Relaxed structures: Si11C

One point defect at a time was put into Si11C: C vacancy; C interstitial; Cu interstitial. The perfect cell has 48 atoms. Its lattice was held, and the atoms relaxed.

Si11C (P-4m2), relaxed in r2SCAN+D3(BJ)-ATM:
{"group": "P-4m2", "cell": {"a": 3.711, "c": 15.816}, "sites": [["C", "1b", 0.5, 0.5, 0], ["Si", "1d", 0, 0, 0.5], ["Si", "2e", 0, 0, 0.1492], ["Si", "2f", 0.5, 0.5, 0.3243], ["Si", "2g", 0, 0.5, 0.2364], ["Si", "2g", 0, 0.5, 0.5879], ["Si", "2g", 0, 0.5, 0.9384]]}

A neutral C vacancy in Si11C (P-4m2), 48-atom cell, relaxed in r2SCAN:
{"group": "F222", "cell": {"a": 10.523, "b": 10.523, "c": 31.75}, "sites": [["C", "4a", 0, 0, 0], ["C", "8h", 0.25, 0.25, 0.0025], ["Si", "8g", 0, 0, 0.1618], ["Si", "8g", 0, 0, 0.3382], ["Si", "8h", 0.25, 0.25, 0.1598], ["Si", "8h", 0.25, 0.25, 0.6629], ["Si", "8i", 0.25, 0.0029, 0.25], ["Si", "8j", 0.0011, 0.25, 0.25], ["Si", "16k", 0.0011, 0.238, 0.9244], ["Si", "16k", 0.1203, 0.151, 0.5261], ["Si", "16k", 0.1209, 0.1251, 0.3836], ["Si", "16k", 0.1245, 0.1238, 0.7064], ["Si", "16k", 0.1248, 0.1274, 0.2051], ["Si", "16k", 0.1276, 0.116, 0.0321], ["Si", "16k", 0.1329, 0.1195, 0.8817], ["Si", "16k", 0.2339, 0.0084, 0.5711]]}

A neutral C vacancy in Si11C (P-4m2), 48-atom cell, relaxed in PBEsol:
{"group": "F222", "cell": {"a": 10.496, "b": 10.496, "c": 31.643}, "sites": [["C", "4a", 0, 0, 0], ["C", "8h", 0.25, 0.25, 0.0032], ["Si", "8g", 0, 0, 0.1611], ["Si", "8g", 0, 0, 0.3386], ["Si", "8h", 0.25, 0.25, 0.1591], ["Si", "8h", 0.25, 0.25, 0.6628], ["Si", "8i", 0.25, 0.0036, 0.25], ["Si", "8j", 0.0013, 0.25, 0.25], ["Si", "16k", 0.0016, 0.2364, 0.9248], ["Si", "16k", 0.1167, 0.1511, 0.5242], ["Si", "16k", 0.1203, 0.1253, 0.3844], ["Si", "16k", 0.1243, 0.1235, 0.7064], ["Si", "16k", 0.1246, 0.1278, 0.2047], ["Si", "16k", 0.128, 0.1149, 0.0315], ["Si", "16k", 0.1353, 0.1185, 0.8824], ["Si", "16k", 0.2308, 0.0095, 0.5699]]}

A neutral C vacancy in Si11C (P-4m2), 48-atom cell, relaxed in r2SCAN+D3(BJ)-ATM:
{"group": "F222", "cell": {"a": 10.495, "b": 10.495, "c": 31.632}, "sites": [["C", "4a", 0, 0, 0], ["C", "8h", 0.25, 0.25, 0.0025], ["Si", "8g", 0, 0, 0.162], ["Si", "8g", 0, 0, 0.3382], ["Si", "8h", 0.25, 0.25, 0.16], ["Si", "8h", 0.25, 0.25, 0.663], ["Si", "8i", 0.25, 0.0029, 0.25], ["Si", "8j", 0.001, 0.25, 0.25], ["Si", "16k", 0.0013, 0.2383, 0.9243], ["Si", "16k", 0.121, 0.1253, 0.3835], ["Si", "16k", 0.1211, 0.1501, 0.5264], ["Si", "16k", 0.1245, 0.1238, 0.7065], ["Si", "16k", 0.1248, 0.1274, 0.2052], ["Si", "16k", 0.1271, 0.116, 0.0322], ["Si", "16k", 0.1328, 0.1195, 0.8816], ["Si", "16k", 0.2345, 0.4921, 0.9286]]}

A neutral C interstitial in Si11C (P-4m2), 48-atom cell, relaxed in r2SCAN:
49
Lattice="0 7.4412 0 -7.4412 0 0 3.7206 3.7206 15.8749" pbc="T T T"
Si -5.582 3.708 0.943
Si -1.861 3.78 0.899
Si -5.582 7.428 0.943
Si -1.861 7.356 0.899
Si -3.699 3.78 2.294
Si -0.023 3.78 2.294
Si -3.699 7.356 2.294
Si -0.023 7.356 2.294
Si -3.528 1.847 3.528
Si -0.194 1.847 3.528
Si -3.753 5.568 3.789
Si 0.031 5.568 3.789
Si -5.582 1.847 4.478
Si -1.861 5.568 5.142
Si -1.861 1.847 5.183
Si -5.582 5.568 5.264
C -5.582 1.847 6.212
Si -1.861 3.725 6.555
Si -1.861 7.411 6.555
Si -5.582 3.581 6.777
Si -5.582 7.555 6.777
Si -3.661 3.737 8.034
Si -0.061 3.737 8.034
Si -3.661 7.399 8.034
Si -0.061 7.399 8.034
Si -3.676 5.568 9.434
Si -0.046 5.568 9.434
Si -3.688 9.289 9.384
Si -0.034 9.289 9.384
Si 1.859 9.289 10.737
Si -1.861 5.568 10.842
Si 1.859 5.568 10.755
Si -1.861 9.289 10.802
Si 1.859 3.704 12.131
Si 1.859 7.432 12.131
Si -1.861 3.702 12.183
Si -1.861 7.434 12.183
Si -3.732 3.713 13.522
Si 0.009 3.713 13.522
Si -3.732 7.423 13.522
Si 0.009 7.423 13.522
Si -3.737 5.568 14.904
Si 0.015 5.568 14.904
Si -3.72 9.289 14.873
Si -0.002 9.289 14.873
C -1.861 9.289 15.846
C 1.859 9.289 15.801
C -1.861 5.568 15.869
C 1.859 5.568 15.858

A neutral C interstitial in Si11C (P-4m2), 48-atom cell, relaxed in PBEsol:
49
Lattice="0 7.4218 0 -7.4218 0 0 3.7109 3.7109 15.8214" pbc="T T T"
Si -5.567 3.693 0.921
Si -1.856 3.767 0.869
Si -1.856 7.34 0.869
Si -5.567 7.414 0.921
Si -3.688 3.775 2.27
Si -0.024 3.775 2.27
Si -3.688 7.333 2.27
Si -0.024 7.333 2.27
Si -3.492 1.843 3.498
Si -0.22 1.843 3.498
Si -3.751 5.554 3.765
Si 0.039 5.554 3.765
Si -5.567 1.843 4.411
Si -1.856 5.554 5.104
Si -1.856 1.843 5.176
Si -5.567 5.554 5.247
C -5.567 1.843 6.164
Si -1.856 3.726 6.528
Si -1.856 7.381 6.528
Si -5.567 3.575 6.738
Si -5.567 7.532 6.738
Si -3.65 3.729 8.007
Si -0.062 3.729 8.007
Si -3.65 7.378 8.007
Si -0.062 7.378 8.007
Si -3.669 5.554 9.41
Si -0.044 5.554 9.41
Si -3.678 9.264 9.353
Si -0.035 9.264 9.353
Si 1.855 5.554 10.735
Si 1.855 9.264 10.708
Si -1.856 5.554 10.819
Si -1.856 9.264 10.778
Si 1.855 3.692 12.107
Si 1.855 7.415 12.107
Si -1.856 3.692 12.159
Si -1.856 7.415 12.159
Si -3.722 3.704 13.498
Si 0.01 3.704 13.498
Si -3.722 7.403 13.498
Si 0.01 7.403 13.498
Si -3.707 9.264 14.849
Si -0.005 9.264 14.849
Si -3.725 5.554 14.883
Si 0.013 5.554 14.883
C 1.855 9.264 15.74
C -1.856 5.554 15.818
C 1.855 5.554 15.814
C -1.856 9.264 15.798

A neutral C interstitial in Si11C (P-4m2), 48-atom cell, relaxed in r2SCAN+D3(BJ)-ATM:
49
Lattice="0 7.4211 0 -7.4211 0 0 3.7105 3.7105 15.8162" pbc="T T T"
Si -5.567 3.697 0.939
Si -1.856 3.772 0.894
Si -1.856 7.334 0.894
Si -5.567 7.409 0.939
Si -3.689 3.771 2.285
Si -0.023 3.771 2.285
Si -3.689 7.335 2.285
Si -0.023 7.335 2.285
Si -3.515 1.842 3.513
Si -0.197 1.842 3.513
Si -3.744 5.553 3.775
Si 0.032 5.553 3.775
Si -5.567 1.842 4.454
Si -1.856 5.553 5.121
Si -1.856 1.842 5.166
Si -5.567 5.553 5.247
C -5.567 1.842 6.187
Si -1.856 3.716 6.531
Si -1.856 7.39 6.531
Si -5.567 3.573 6.75
Si -5.567 7.533 6.75
Si -3.651 3.728 8.004
Si -0.061 3.728 8.004
Si -3.651 7.378 8.004
Si -0.061 7.378 8.004
Si -3.678 9.264 9.349
Si -0.034 9.264 9.349
Si -3.666 5.553 9.4
Si -0.046 5.553 9.4
Si 1.854 5.553 10.716
Si 1.854 9.264 10.697
Si -1.856 5.553 10.804
Si -1.856 9.264 10.763
Si -1.856 3.691 12.139
Si 1.854 3.694 12.087
Si -1.856 7.415 12.139
Si 1.854 7.412 12.087
Si -3.722 3.703 13.473
Si 0.01 3.703 13.473
Si -3.722 7.403 13.473
Si 0.01 7.403 13.473
Si -3.71 9.264 14.819
Si -0.002 9.264 14.819
Si -3.727 5.553 14.852
Si 0.015 5.553 14.852
C 1.854 9.264 15.741
C -1.856 5.553 15.812
C 1.854 5.553 15.8
C -1.856 9.264 15.788

A neutral Cu interstitial in Si11C (P-4m2), 48-atom cell, relaxed in r2SCAN:
{"group": "I-4m2", "cell": {"a": 7.441, "c": 31.75}, "sites": [["C", "2a", 0, 0, 0], ["C", "2b", 0, 0, 0.5], ["C", "4f", 0, 0.5, 0], ["Cu", "2c", 0, 0.5, 0.25], ["Si", "4e", 0, 0, 0.1591], ["Si", "4e", 0, 0, 0.3383], ["Si", "4f", 0, 0.5, 0.1615], ["Si", "4f", 0, 0.5, 0.6619], ["Si", "8h", 0.2482, 0.2518, 0.75], ["Si", "8i", 0, 0.243, 0.2047], ["Si", "8i", 0, 0.2492, 0.5304], ["Si", "8i", 0, 0.2495, 0.3822], ["Si", "8i", 0, 0.2495, 0.7056], ["Si", "8i", 0, 0.2501, 0.0305], ["Si", "8i", 0, 0.2537, 0.883], ["Si", "16j", 0.2491, 0.2498, 0.426]]}

A neutral Cu interstitial in Si11C (P-4m2), 48-atom cell, relaxed in PBEsol:
{"group": "I-4m2", "cell": {"a": 7.422, "c": 31.643}, "sites": [["C", "2a", 0, 0, 0], ["C", "2b", 0, 0, 0.5], ["C", "4f", 0, 0.5, 0.5], ["Cu", "2c", 0, 0.5, 0.25], ["Si", "4e", 0, 0, 0.1584], ["Si", "4e", 0, 0, 0.3387], ["Si", "4f", 0, 0.5, 0.1614], ["Si", "4f", 0, 0.5, 0.6618], ["Si", "8h", 0.2486, 0.2514, 0.75], ["Si", "8i", 0, 0.242, 0.2044], ["Si", "8i", 0, 0.249, 0.7055], ["Si", "8i", 0, 0.2491, 0.5297], ["Si", "8i", 0, 0.2498, 0.3826], ["Si", "8i", 0, 0.25, 0.0297], ["Si", "8i", 0, 0.2547, 0.8836], ["Si", "16j", 0.2488, 0.2498, 0.4265]]}

A neutral Cu interstitial in Si11C (P-4m2), 48-atom cell, relaxed in r2SCAN+D3(BJ)-ATM:
{"group": "I-4m2", "cell": {"a": 7.421, "c": 31.632}, "sites": [["C", "2a", 0, 0, 0], ["C", "2b", 0, 0, 0.5], ["C", "4f", 0, 0.5, 0.5], ["Cu", "2c", 0, 0.5, 0.25], ["Si", "4e", 0, 0, 0.1591], ["Si", "4e", 0, 0, 0.3383], ["Si", "4f", 0, 0.5, 0.1615], ["Si", "4f", 0, 0.5, 0.6619], ["Si", "8h", 0.2483, 0.2517, 0.75], ["Si", "8i", 0, 0.2427, 0.2047], ["Si", "8i", 0, 0.2491, 0.5304], ["Si", "8i", 0, 0.2494, 0.7056], ["Si", "8i", 0, 0.2495, 0.3822], ["Si", "8i", 0, 0.2501, 0.0304], ["Si", "8i", 0, 0.2539, 0.8831], ["Si", "16j", 0.249, 0.2498, 0.426]]}
